Relaxed structures: Y2PdGa

One point defect at a time was put into Y2PdGa: Pd-on-Ga antisite; Pd-on-Y antisite; Pd vacancy. The perfect cell has 32 atoms. Its lattice was held, and the atoms relaxed.

Y2PdGa (Fm-3m), relaxed in WC (GPAW):
{"group": "Fm-3m", "cell": {"a": 7.02}, "sites": [["Ga", "4b", 0, 0, 0.5], ["Pd", "4a", 0, 0, 0], ["Y", "8c", 0.25, 0.25, 0.25]]}

A neutral Pd-on-Ga antisite in Y2PdGa (Fm-3m), 32-atom cell, relaxed in r2SCAN (our DFT code):
{"group": "Fm-3m", "cell": {"a": 14.177}, "sites": [["Ga", "4a", 0, 0, 0], ["Ga", "24d", 0, 0.25, 0.25], ["Pd", "4b", 0, 0, 0.5], ["Pd", "8c", 0.25, 0.25, 0.25], ["Pd", "24e", 0, 0, 0.2436], ["Y", "32f", 0.1234, 0.1234, 0.3766], ["Y", "32f", 0.1254, 0.1254, 0.1254]]}

A neutral Pd-on-Ga antisite in Y2PdGa (Fm-3m), 32-atom cell, relaxed in PBEsol (our DFT code):
{"group": "Fm-3m", "cell": {"a": 14.03}, "sites": [["Ga", "4a", 0, 0, 0], ["Ga", "24d", 0, 0.25, 0.25], ["Pd", "4b", 0, 0, 0.5], ["Pd", "8c", 0.25, 0.25, 0.25], ["Pd", "24e", 0, 0, 0.2427], ["Y", "32f", 0.1231, 0.1231, 0.3769], ["Y", "32f", 0.1256, 0.1256, 0.1256]]}

A neutral Pd-on-Ga antisite in Y2PdGa (Fm-3m), 32-atom cell, relaxed in r2SCAN+SOC (our DFT code):
{"group": "Fm-3m", "cell": {"a": 14.175}, "sites": [["Ga", "4a", 0, 0, 0], ["Ga", "24d", 0, 0.25, 0.25], ["Pd", "4b", 0, 0, 0.5], ["Pd", "8c", 0.25, 0.25, 0.25], ["Pd", "24e", 0, 0, 0.2436], ["Y", "32f", 0.1233, 0.1233, 0.3767], ["Y", "32f", 0.1254, 0.1254, 0.1254]]}

A neutral Pd-on-Y antisite in Y2PdGa (Fm-3m), 32-atom cell, relaxed in r2SCAN (our DFT code):
{"group": "F-43m", "cell": {"a": 14.177}, "sites": [["Ga", "16e", 0.1139, 0.1139, 0.8861], ["Ga", "16e", 0.1245, 0.1245, 0.3755], ["Pd", "4a", 0, 0, 0], ["Pd", "16e", 0.1236, 0.1236, 0.6236], ["Pd", "16e", 0.1279, 0.1279, 0.1279], ["Y", "4b", 0, 0, 0.5], ["Y", "4c", 0.25, 0.25, 0.25], ["Y", "4d", 0.25, 0.25, 0.75], ["Y", "24f", 0, 0, 0.2449], ["Y", "24g", 0.0012, 0.25, 0.75]]}

A neutral Pd-on-Y antisite in Y2PdGa (Fm-3m), 32-atom cell, relaxed in PBEsol (our DFT code):
{"group": "F-43m", "cell": {"a": 14.03}, "sites": [["Ga", "16e", 0.1106, 0.1106, 0.8894], ["Ga", "16e", 0.1251, 0.1251, 0.3749], ["Pd", "4a", 0, 0, 0], ["Pd", "16e", 0.1228, 0.1228, 0.6228], ["Pd", "16e", 0.1265, 0.1265, 0.1265], ["Y", "4b", 0, 0, 0.5], ["Y", "4c", 0.25, 0.25, 0.25], ["Y", "4d", 0.25, 0.25, 0.75], ["Y", "24f", 0, 0, 0.247], ["Y", "24g", 0.0024, 0.25, 0.75]]}

A neutral Pd-on-Y antisite in Y2PdGa (Fm-3m), 32-atom cell, relaxed in r2SCAN+SOC (our DFT code):
{"group": "F-43m", "cell": {"a": 14.175}, "sites": [["Ga", "16e", 0.1138, 0.1138, 0.8862], ["Ga", "16e", 0.1245, 0.1245, 0.3755], ["Pd", "4a", 0, 0, 0], ["Pd", "16e", 0.1235, 0.1235, 0.6235], ["Pd", "16e", 0.1278, 0.1278, 0.1278], ["Y", "4b", 0, 0, 0.5], ["Y", "4c", 0.25, 0.25, 0.25], ["Y", "4d", 0.25, 0.25, 0.75], ["Y", "24f", 0, 0, 0.245], ["Y", "24g", 0.0013, 0.25, 0.75]]}

A neutral Pd vacancy in Y2PdGa (Fm-3m), 32-atom cell, relaxed in r2SCAN (our DFT code):
{"group": "Fm-3m", "cell": {"a": 14.177}, "sites": [["Ga", "8c", 0.25, 0.25, 0.25], ["Ga", "24e", 0, 0, 0.2464], ["Pd", "4b", 0, 0, 0.5], ["Pd", "24d", 0, 0.25, 0.25], ["Y", "32f", 0.1245, 0.1245, 0.3755], ["Y", "32f", 0.125, 0.125, 0.125]]}

A neutral Pd vacancy in Y2PdGa (Fm-3m), 32-atom cell, relaxed in PBEsol (our DFT code):
{"group": "Fm-3m", "cell": {"a": 14.03}, "sites": [["Ga", "8c", 0.25, 0.25, 0.25], ["Ga", "24e", 0, 0, 0.2474], ["Pd", "4b", 0, 0, 0.5], ["Pd", "24d", 0, 0.25, 0.25], ["Y", "32f", 0.1244, 0.1244, 0.1244], ["Y", "32f", 0.1247, 0.1247, 0.3753]]}

A neutral Pd vacancy in Y2PdGa (Fm-3m), 32-atom cell, relaxed in WC (GPAW):
{"group": "Fm-3m", "cell": {"a": 14.039}, "sites": [["Ga", "8c", 0.25, 0.25, 0.25], ["Ga", "24e", 0, 0, 0.2474], ["Pd", "4b", 0, 0, 0.5], ["Pd", "24d", 0, 0.25, 0.25], ["Y", "32f", 0.1246, 0.1246, 0.1246], ["Y", "32f", 0.1248, 0.1248, 0.3752]]}

A neutral Pd vacancy in Y2PdGa (Fm-3m), 32-atom cell, relaxed in r2SCAN+SOC (our DFT code):
{"group": "Fm-3m", "cell": {"a": 14.175}, "sites": [["Ga", "8c", 0.25, 0.25, 0.25], ["Ga", "24e", 0, 0, 0.2464], ["Pd", "4b", 0, 0, 0.5], ["Pd", "24d", 0, 0.25, 0.25], ["Y", "32f", 0.1245, 0.1245, 0.3755], ["Y", "32f", 0.125, 0.125, 0.125]]}
